Relaxed structures: Cu3Zn2Al

In Cu3Zn2Al, every Cu atom was replaced by Ni, Pd, Pt or Hg. Each began in the structure of Cu3Zn2Al, and the atoms and the lattice relaxed within its symmetry.

Cu3Zn2Al (Cmmm), relaxed in r2SCAN (our DFT code):
{"group": "Cmmm", "cell": {"a": 4.113, "b": 12.341, "c": 2.973}, "sites": [["Al", "2c", 0, 0.5, 0.5], ["Cu", "2a", 0, 0, 0], ["Cu", "4i", 0, 0.3337, 0], ["Zn", "4j", 0, 0.167, 0.5]]}

Cu3Zn2Al (Cmmm), relaxed in PBEsol (our DFT code):
{"group": "Cmmm", "cell": {"a": 4.098, "b": 12.294, "c": 2.969}, "sites": [["Al", "2c", 0, 0.5, 0.5], ["Cu", "2a", 0, 0, 0], ["Cu", "4i", 0, 0.3336, 0], ["Zn", "4j", 0, 0.1671, 0.5]]}

Cu3Zn2Al (Cmmm), relaxed in SOGGA (VASP):
{"group": "Cmmm", "cell": {"a": 4.091, "b": 12.271, "c": 2.961}, "sites": [["Al", "2c", 0, 0.5, 0.5], ["Cu", "2a", 0, 0, 0], ["Cu", "4i", 0, 0.3333, 0], ["Zn", "4j", 0, 0.167, 0.5]]}

Cu3Zn2Al (Cmmm), relaxed in HSE06 (our DFT code):
{"group": "Cmmm", "cell": {"a": 4.243, "b": 12.741, "c": 2.897}, "sites": [["Al", "2c", 0, 0.5, 0.5], ["Cu", "2a", 0, 0, 0], ["Cu", "4i", 0, 0.335, 0], ["Zn", "4j", 0, 0.1683, 0.5]]}

Cu3Zn2Al (Cmmm), relaxed in vdW-DF-C09 (SIESTA):
{"group": "Cmmm", "cell": {"a": 4.098, "b": 12.289, "c": 2.937}, "sites": [["Al", "2c", 0, 0.5, 0.5], ["Cu", "2a", 0, 0, 0], ["Cu", "4i", 0, 0.3325, 0], ["Zn", "4j", 0, 0.1672, 0.5]]}

Ni3Zn2Al (Cmmm), relaxed in PBEsol (our DFT code):
{"group": "Cmmm", "cell": {"a": 3.772, "b": 11.301, "c": 3.252}, "sites": [["Al", "2c", 0, 0.5, 0.5], ["Ni", "2a", 0, 0, 0], ["Ni", "4i", 0, 0.3353, 0], ["Zn", "4j", 0, 0.1682, 0.5]]}

Ni3Zn2Al (Cmmm), relaxed in SOGGA (VASP):
{"group": "Cmmm", "cell": {"a": 3.773, "b": 11.307, "c": 3.233}, "sites": [["Al", "2c", 0, 0.5, 0.5], ["Ni", "2a", 0, 0, 0], ["Ni", "4i", 0, 0.3351, 0], ["Zn", "4j", 0, 0.1682, 0.5]]}

Ni3Zn2Al (Cmmm), relaxed in HSE06 (our DFT code):
{"group": "Cmmm", "cell": {"a": 3.823, "b": 11.428, "c": 3.239}, "sites": [["Al", "2c", 0, 0.5, 0.5], ["Ni", "2a", 0, 0, 0], ["Ni", "4i", 0, 0.3375, 0], ["Zn", "4j", 0, 0.1688, 0.5]]}

Pd3Zn2Al (Cmmm), unstable to distortion according to a learned potential, relaxed in PBEsol (our DFT code):
{"group": "Cmmm", "cell": {"a": 4.318, "b": 12.955, "c": 2.968}, "sites": [["Al", "2c", 0, 0.5, 0.5], ["Pd", "2a", 0, 0, 0], ["Pd", "4i", 0, 0.3377, 0], ["Zn", "4j", 0, 0.1692, 0.5]]}

Pd3Zn2Al (Cmmm), unstable to distortion according to a learned potential, relaxed in SOGGA (VASP):
{"group": "Cmmm", "cell": {"a": 4.306, "b": 12.917, "c": 2.962}, "sites": [["Al", "2c", 0, 0.5, 0.5], ["Pd", "2a", 0, 0, 0], ["Pd", "4i", 0, 0.3373, 0], ["Zn", "4j", 0, 0.169, 0.5]]}

Pd3Zn2Al (Cmmm), unstable to distortion according to a learned potential, relaxed in HSE06 (our DFT code):
{"group": "Cmmm", "cell": {"a": 4.354, "b": 13.018, "c": 3.009}, "sites": [["Al", "2c", 0, 0.5, 0.5], ["Pd", "2a", 0, 0, 0], ["Pd", "4i", 0, 0.3395, 0], ["Zn", "4j", 0, 0.1696, 0.5]]}

Pd3Zn2Al (Cmmm), unstable to distortion according to a learned potential, relaxed in vdW-DF-C09 (SIESTA):
{"group": "Cmmm", "cell": {"a": 4.366, "b": 13.098, "c": 2.916}, "sites": [["Al", "2c", 0, 0.5, 0.5], ["Pd", "2a", 0, 0, 0], ["Pd", "4i", 0, 0.3367, 0], ["Zn", "4j", 0, 0.169, 0.5]]}

Pt3Zn2Al (Cmmm), unstable to distortion according to a learned potential, relaxed in PBEsol (our DFT code):
{"group": "Cmmm", "cell": {"a": 4.448, "b": 13.437, "c": 2.834}, "sites": [["Al", "2c", 0, 0.5, 0.5], ["Pt", "2a", 0, 0, 0], ["Pt", "4i", 0, 0.3417, 0], ["Zn", "4j", 0, 0.1717, 0.5]]}

Pt3Zn2Al (Cmmm), unstable to distortion according to a learned potential, relaxed in SOGGA (VASP):
{"group": "Cmmm", "cell": {"a": 4.435, "b": 13.375, "c": 2.829}, "sites": [["Al", "2c", 0, 0.5, 0.5], ["Pt", "2a", 0, 0, 0], ["Pt", "4i", 0, 0.341, 0], ["Zn", "4j", 0, 0.1713, 0.5]]}

Pt3Zn2Al (Cmmm), unstable to distortion according to a learned potential, relaxed in HSE06 (our DFT code):
{"group": "Cmmm", "cell": {"a": 4.459, "b": 13.564, "c": 2.853}, "sites": [["Al", "2c", 0, 0.5, 0.5], ["Pt", "2a", 0, 0, 0], ["Pt", "4i", 0, 0.3452, 0], ["Zn", "4j", 0, 0.1736, 0.5]]}

Pt3Zn2Al (Cmmm), unstable to distortion according to a learned potential, relaxed in vdW-DF-C09 (SIESTA):
{"group": "Cmmm", "cell": {"a": 4.449, "b": 13.393, "c": 2.851}, "sites": [["Al", "2c", 0, 0.5, 0.5], ["Pt", "2a", 0, 0, 0], ["Pt", "4i", 0, 0.3394, 0], ["Zn", "4j", 0, 0.171, 0.5]]}

Hg3Zn2Al (Cmmm), unstable to distortion according to a learned potential, relaxed in PBEsol (our DFT code) (doubtful: two programs disagree under PBEsol):
{"group": "Cmmm", "cell": {"a": 5.391, "b": 15.083, "c": 2.823}, "sites": [["Al", "2c", 0, 0.5, 0.5], ["Hg", "2a", 0, 0, 0], ["Hg", "4i", 0, 0.3295, 0], ["Zn", "4j", 0, 0.1651, 0.5]]}

Hg3Zn2Al (Cmmm), unstable to distortion according to a learned potential, relaxed in SOGGA (VASP) (doubtful: it relaxed to a cell whose proportions differ from the given one's by over 8%):
{"group": "Cmmm", "cell": {"a": 5.095, "b": 15.567, "c": 2.83}, "sites": [["Al", "2c", 0, 0.5, 0.5], ["Hg", "2a", 0, 0, 0], ["Hg", "4i", 0, 0.3303, 0], ["Zn", "4j", 0, 0.1664, 0.5]]}

Hg3Zn2Al (Cmmm), unstable to distortion according to a learned potential, relaxed in vdW-DF-C09 (SIESTA) (doubtful: it relaxed to a cell whose proportions differ from the given one's by over 8%):
{"group": "Cmmm", "cell": {"a": 5.008, "b": 15.261, "c": 2.803}, "sites": [["Al", "2c", 0, 0.5, 0.5], ["Hg", "2a", 0, 0, 0], ["Hg", "4i", 0, 0.3318, 0], ["Zn", "4j", 0, 0.1699, 0.5]]}

Pd3Zn2Al (Cmmm), held on the lattice of Cu3Zn2Al, relaxed in r2SCAN (our DFT code):
{"group": "Cmmm", "cell": {"a": 4.112, "b": 12.34, "c": 2.973}, "sites": [["Al", "2c", 0, 0.5, 0.5], ["Pd", "2a", 0, 0, 0], ["Pd", "4i", 0, 0.3364, 0], ["Zn", "4j", 0, 0.1685, 0.5]]}

Pd3Zn2Al (Cmmm), held on the lattice of Cu3Zn2Al, relaxed in PBEsol (our DFT code):
{"group": "Cmmm", "cell": {"a": 4.098, "b": 12.293, "c": 2.97}, "sites": [["Al", "2c", 0, 0.5, 0.5], ["Pd", "2a", 0, 0, 0], ["Pd", "4i", 0, 0.3363, 0], ["Zn", "4j", 0, 0.1686, 0.5]]}

Pd3Zn2Al (Cmmm), held on the lattice of Cu3Zn2Al, relaxed in SOGGA (VASP):
{"group": "Cmmm", "cell": {"a": 4.091, "b": 12.269, "c": 2.962}, "sites": [["Al", "2c", 0, 0.5, 0.5], ["Pd", "2a", 0, 0, 0], ["Pd", "4i", 0, 0.3361, 0], ["Zn", "4j", 0, 0.1685, 0.5]]}

Pd3Zn2Al (Cmmm), held on the lattice of Cu3Zn2Al, relaxed in HSE06 (our DFT code):
{"group": "Cmmm", "cell": {"a": 4.243, "b": 12.742, "c": 2.897}, "sites": [["Al", "2c", 0, 0.5, 0.5], ["Pd", "2a", 0, 0, 0], ["Pd", "4i", 0, 0.338, 0], ["Zn", "4j", 0, 0.169, 0.5]]}

Pd3Zn2Al (Cmmm), held on the lattice of Cu3Zn2Al, relaxed in vdW-DF-C09 (SIESTA):
{"group": "Cmmm", "cell": {"a": 4.098, "b": 12.287, "c": 2.937}, "sites": [["Al", "2c", 0, 0.5, 0.5], ["Pd", "2a", 0, 0, 0], ["Pd", "4i", 0, 0.3358, 0], ["Zn", "4j", 0, 0.1689, 0.5]]}
